Relaxed structures: WMoTe4

In WMoTe4, every Te atom was replaced by S or Se. Each began in the structure of WMoTe4, and the atoms and the lattice relaxed within its symmetry.

WMoTe4 (Pmn21), relaxed in LDA (GPAW):
{"group": "Pmn2_1", "cell": {"a": 3.441, "b": 6.247, "c": 13.403}, "sites": [["Mo", "2a", 0, 0.0354, 0.0152], ["Te", "2a", 0, 0.2126, 0.4024], ["Te", "2a", 0, 0.294, 0.8551], ["Te", "2a", 0, 0.6428, 0.1123], ["Te", "2a", 0, 0.8596, 0.6602], ["W", "2a", 0, 0.6053, 0.5002]]}

WMoS4 (Pmn21), relaxed in PBE+D3(BJ) (VASP):
{"group": "Pmn2_1", "cell": {"a": 3.185, "b": 5.686, "c": 11.675}, "sites": [["Mo", "2a", 0, 0.9949, 0.014], ["S", "2a", 0, 0.2264, 0.3947], ["S", "2a", 0, 0.2792, 0.8601], ["S", "2a", 0, 0.6131, 0.1205], ["S", "2a", 0, 0.8863, 0.6546], ["W", "2a", 0, 0.6051, 0.5014]]}

WMoS4 (Pmn21), relaxed in LDA (GPAW):
{"group": "Pmn2_1", "cell": {"a": 3.153, "b": 5.643, "c": 11.554}, "sites": [["Mo", "2a", 0, 0.9978, 0.0142], ["S", "2a", 0, 0.2239, 0.3952], ["S", "2a", 0, 0.2803, 0.8598], ["S", "2a", 0, 0.6163, 0.1199], ["S", "2a", 0, 0.8825, 0.6549], ["W", "2a", 0, 0.6032, 0.5011]]}

WMoSe4 (Pmn21), relaxed in PBE+D3(BJ) (VASP):
{"group": "Pmn2_1", "cell": {"a": 3.28, "b": 5.917, "c": 12.532}, "sites": [["Mo", "2a", 0, 0.0132, 0.0147], ["Se", "2a", 0, 0.2204, 0.3966], ["Se", "2a", 0, 0.2872, 0.8576], ["Se", "2a", 0, 0.6266, 0.1184], ["Se", "2a", 0, 0.8751, 0.6573], ["W", "2a", 0, 0.6051, 0.5007]]}

WMoSe4 (Pmn21), relaxed in LDA (GPAW):
{"group": "Pmn2_1", "cell": {"a": 3.243, "b": 5.865, "c": 12.469}, "sites": [["Mo", "2a", 0, 0.0142, 0.0147], ["Se", "2a", 0, 0.2195, 0.3978], ["Se", "2a", 0, 0.2872, 0.8586], ["Se", "2a", 0, 0.6278, 0.1171], ["Se", "2a", 0, 0.8739, 0.6563], ["W", "2a", 0, 0.6046, 0.5007]]}
